Relaxed structures: AlNi2Cu5

Hydrostatic pressure was applied to AlNi2Cu5. The atoms and the lattice relaxed at each pressure.

AlNi2Cu5 (C2/m), at 5 GPa, relaxed in r2SCAN (VASP):
{"group": "C2/m", "cell": {"a": 8.036, "b": 3.51, "c": 7.006, "beta": 115.92}, "sites": [["Al", "2a", 0, 0, 0], ["Cu", "2c", 0, 0, 0.5], ["Cu", "4i", 0.2465, 0, 0.8704], ["Cu", "4i", 0.2471, 0.5, 0.621], ["Ni", "4i", 0.0005, 0.5, 0.2465]]}

AlNi2Cu5 (C2/m), at 5 GPa, relaxed in PBEsol (VASP):
{"group": "C2/m", "cell": {"a": 8.003, "b": 3.504, "c": 6.996, "beta": 115.97}, "sites": [["Al", "2a", 0, 0, 0], ["Cu", "2c", 0, 0, 0.5], ["Cu", "4i", 0.2466, 0, 0.8702], ["Cu", "4i", 0.2471, 0.5, 0.6208], ["Ni", "4i", 0.0003, 0.5, 0.247]]}

AlNi2Cu5 (C2/m), at 10 GPa, relaxed in r2SCAN (VASP):
{"group": "C2/m", "cell": {"a": 7.971, "b": 3.481, "c": 6.951, "beta": 115.92}, "sites": [["Al", "2a", 0, 0, 0], ["Cu", "2c", 0, 0, 0.5], ["Cu", "4i", 0.2467, 0, 0.8706], ["Cu", "4i", 0.2472, 0.5, 0.6211], ["Ni", "4i", 0.0005, 0.5, 0.2467]]}

AlNi2Cu5 (C2/m), at 10 GPa, relaxed in PBEsol (VASP):
{"group": "C2/m", "cell": {"a": 7.938, "b": 3.476, "c": 6.941, "beta": 115.97}, "sites": [["Al", "2a", 0, 0, 0], ["Cu", "2c", 0, 0, 0.5], ["Cu", "4i", 0.2467, 0, 0.8704], ["Cu", "4i", 0.2472, 0.5, 0.621], ["Ni", "4i", 0.0003, 0.5, 0.2471]]}

AlNi2Cu5 (C2/m), at 15 GPa, relaxed in r2SCAN (VASP):
{"group": "C2/m", "cell": {"a": 7.912, "b": 3.455, "c": 6.903, "beta": 115.92}, "sites": [["Al", "2a", 0, 0, 0], ["Cu", "2c", 0, 0, 0.5], ["Cu", "4i", 0.2468, 0, 0.8707], ["Cu", "4i", 0.2473, 0.5, 0.6213], ["Ni", "4i", 0.0004, 0.5, 0.2469]]}

AlNi2Cu5 (C2/m), at 15 GPa, relaxed in PBEsol (VASP):
{"group": "C2/m", "cell": {"a": 7.881, "b": 3.451, "c": 6.892, "beta": 115.98}, "sites": [["Al", "2a", 0, 0, 0], ["Cu", "2c", 0, 0, 0.5], ["Cu", "4i", 0.2468, 0, 0.8706], ["Cu", "4i", 0.2473, 0.5, 0.6212], ["Ni", "4i", 0.0003, 0.5, 0.2473]]}

AlNi2Cu5 (C2/m), at 20 GPa, relaxed in r2SCAN (VASP):
{"group": "C2/m", "cell": {"a": 7.859, "b": 3.432, "c": 6.859, "beta": 115.93}, "sites": [["Al", "2a", 0, 0, 0], ["Cu", "2c", 0, 0, 0.5], ["Cu", "4i", 0.2469, 0, 0.8708], ["Cu", "4i", 0.2474, 0.5, 0.6214], ["Ni", "4i", 0.0004, 0.5, 0.247]]}

AlNi2Cu5 (C2/m), at 20 GPa, relaxed in PBEsol (VASP):
{"group": "C2/m", "cell": {"a": 7.829, "b": 3.428, "c": 6.847, "beta": 115.98}, "sites": [["Al", "2a", 0, 0, 0], ["Cu", "2c", 0, 0, 0.5], ["Cu", "4i", 0.2469, 0, 0.8707], ["Cu", "4i", 0.2474, 0.5, 0.6213], ["Ni", "4i", 0.0003, 0.5, 0.2474]]}
